Relaxed structures: TaNbAsP

Superlattices of TaNbAsP and VNbAsP were built with (100) interfaces. Each has n planes of Ta and then n of V, and n was varied. Indices refer to the conventional cell of the ordered crystal (Imm2). Each stands free: its atoms and lattice relaxed, so the two kinds of layer share one in-plane lattice. The two pure crystals are given unstrained, in the same structure.

VNbAsP (Imm2), relaxed in PBEsol (VASP):
{"group": "Imm2", "cell": {"a": 3.251, "b": 3.348, "c": 11.065}, "sites": [["As", "2b", 0, 0.5, 0.6745], ["Nb", "2a", 0, 0, 0.4956], ["P", "2a", 0, 0, 0.9112], ["V", "2b", 0, 0.5, 0.2534]]}
